Relaxed structures: Ti2AlC

One point defect at a time was put into Ti2AlC: Al vacancy; Ti-on-Al antisite; Ti vacancy. The perfect cell has 28 atoms. Its lattice was held, and the atoms relaxed.

Ti2AlC (R-3m), relaxed in r2SCAN:
{"group": "R-3m", "cell": {"a": 3.056, "c": 20.659}, "sites": [["Al", "3a", 0, 0, 0], ["C", "3b", 0, 0, 0.5], ["Ti", "6c", 0, 0, 0.2221]]}

Ti2AlC (R-3m), relaxed in PBEsol:
{"group": "R-3m", "cell": {"a": 3.038, "c": 20.548}, "sites": [["Al", "3a", 0, 0, 0], ["C", "3b", 0, 0, 0.5], ["Ti", "6c", 0, 0, 0.222]]}

Ti2AlC (R-3m), relaxed in r2SCAN+D3(BJ)-ATM:
{"group": "R-3m", "cell": {"a": 3.045, "c": 20.575}, "sites": [["Al", "3a", 0, 0, 0], ["C", "3b", 0, 0, 0.5], ["Ti", "6c", 0, 0, 0.2223]]}

A neutral Al vacancy in Ti2AlC (R-3m), 28-atom cell, relaxed in r2SCAN:
{"group": "R-3", "cell": {"a": 8.085, "c": 20.659}, "sites": [["Al", "18f", 0.0461, 0.8128, 0.6674], ["C", "3b", 0, 0, 0.5], ["C", "18f", 0.0472, 0.8095, 0.1656], ["Ti", "6c", 0, 0, 0.2202], ["Ti", "18f", 0.0462, 0.8084, 0.4444], ["Ti", "18f", 0.0474, 0.8038, 0.8891]]}

A neutral Al vacancy in Ti2AlC (R-3m), 28-atom cell, relaxed in PBEsol:
{"group": "R-3", "cell": {"a": 8.038, "c": 20.548}, "sites": [["Al", "18f", 0.0479, 0.8122, 0.6673], ["C", "3b", 0, 0, 0.5], ["C", "18f", 0.047, 0.8093, 0.1658], ["Ti", "6c", 0, 0, 0.2205], ["Ti", "18f", 0.0468, 0.8087, 0.4446], ["Ti", "18f", 0.0471, 0.805, 0.889]]}

A neutral Al vacancy in Ti2AlC (R-3m), 28-atom cell, relaxed in r2SCAN+D3(BJ)-ATM:
{"group": "R-3", "cell": {"a": 8.058, "c": 20.575}, "sites": [["Al", "18f", 0.0464, 0.2337, 0.6674], ["C", "3b", 0, 0, 0.5], ["C", "18f", 0.0471, 0.2377, 0.1657], ["Ti", "6c", 0, 0, 0.2204], ["Ti", "18f", 0.0464, 0.2379, 0.4442], ["Ti", "18f", 0.0473, 0.2432, 0.8895]]}

A neutral Ti-on-Al antisite in Ti2AlC (R-3m), 28-atom cell, relaxed in r2SCAN:
{"group": "R-3", "cell": {"a": 8.085, "c": 20.659}, "sites": [["Al", "18f", 0.0511, 0.8027, 0.666], ["C", "3b", 0, 0, 0.5], ["C", "18f", 0.0488, 0.8111, 0.1676], ["Ti", "3a", 0, 0, 0], ["Ti", "6c", 0, 0, 0.2238], ["Ti", "18f", 0.0438, 0.806, 0.4443], ["Ti", "18f", 0.0479, 0.8096, 0.8883]]}

A neutral Ti-on-Al antisite in Ti2AlC (R-3m), 28-atom cell, relaxed in PBEsol:
{"group": "R-3", "cell": {"a": 8.038, "c": 20.548}, "sites": [["Al", "18f", 0.0512, 0.803, 0.6661], ["C", "3b", 0, 0, 0.5], ["C", "18f", 0.0485, 0.811, 0.1676], ["Ti", "3a", 0, 0, 0], ["Ti", "6c", 0, 0, 0.2237], ["Ti", "18f", 0.0441, 0.8063, 0.4445], ["Ti", "18f", 0.0477, 0.8094, 0.8883]]}

A neutral Ti-on-Al antisite in Ti2AlC (R-3m), 28-atom cell, relaxed in r2SCAN+D3(BJ)-ATM:
{"group": "R-3", "cell": {"a": 8.058, "c": 20.575}, "sites": [["Al", "18f", 0.0512, 0.2483, 0.6661], ["C", "3b", 0, 0, 0.5], ["C", "18f", 0.0487, 0.2377, 0.1676], ["Ti", "3a", 0, 0, 0], ["Ti", "6c", 0, 0, 0.2241], ["Ti", "18f", 0.0438, 0.2378, 0.4441], ["Ti", "18f", 0.0479, 0.2384, 0.8885]]}

A neutral Ti vacancy in Ti2AlC (R-3m), 28-atom cell, relaxed in r2SCAN:
{"group": "R3", "cell": {"a": 8.085, "c": 20.659}, "sites": [["Al", "3a", 0, 0, 0.9994], ["Al", "9b", 0.0524, 0.8081, 0.6665], ["Al", "9b", 0.1408, 0.4267, 0.9997], ["C", "3a", 0, 0, 0.4995], ["C", "9b", 0.0437, 0.8052, 0.1659], ["C", "9b", 0.134, 0.4183, 0.5023], ["Ti", "3a", 0, 0, 0.2224], ["Ti", "9b", 0.0472, 0.8171, 0.886], ["Ti", "9b", 0.0534, 0.8123, 0.4446], ["Ti", "9b", 0.1395, 0.4278, 0.7783], ["Ti", "9b", 0.1485, 0.4282, 0.2236]]}

A neutral Ti vacancy in Ti2AlC (R-3m), 28-atom cell, relaxed in PBEsol:
{"group": "R3", "cell": {"a": 8.038, "c": 20.548}, "sites": [["Al", "3a", 0, 0, 0.9997], ["Al", "9b", 0.0512, 0.8103, 0.6666], ["Al", "9b", 0.1411, 0.427, 0.9997], ["C", "3a", 0, 0, 0.4995], ["C", "9b", 0.0441, 0.8056, 0.166], ["C", "9b", 0.1354, 0.4203, 0.5018], ["Ti", "3a", 0, 0, 0.2222], ["Ti", "9b", 0.0468, 0.8162, 0.8862], ["Ti", "9b", 0.0531, 0.8121, 0.4448], ["Ti", "9b", 0.1396, 0.4278, 0.7785], ["Ti", "9b", 0.1482, 0.4283, 0.2233]]}

A neutral Ti vacancy in Ti2AlC (R-3m), 28-atom cell, relaxed in r2SCAN+D3(BJ)-ATM:
{"group": "R3", "cell": {"a": 8.058, "c": 20.575}, "sites": [["Al", "3a", 0, 0, 0.0005], ["Al", "9b", 0.0476, 0.2398, 0.667], ["Al", "9b", 0.1426, 0.7185, 0], ["C", "3a", 0, 0, 0.5006], ["C", "9b", 0.0489, 0.2478, 0.1644], ["C", "9b", 0.1386, 0.7105, 0.5008], ["Ti", "3a", 0, 0, 0.7774], ["Ti", "9b", 0.0452, 0.2389, 0.8886], ["Ti", "9b", 0.0535, 0.2385, 0.4429], ["Ti", "9b", 0.1455, 0.7202, 0.2223], ["Ti", "9b", 0.1501, 0.7138, 0.7804]]}
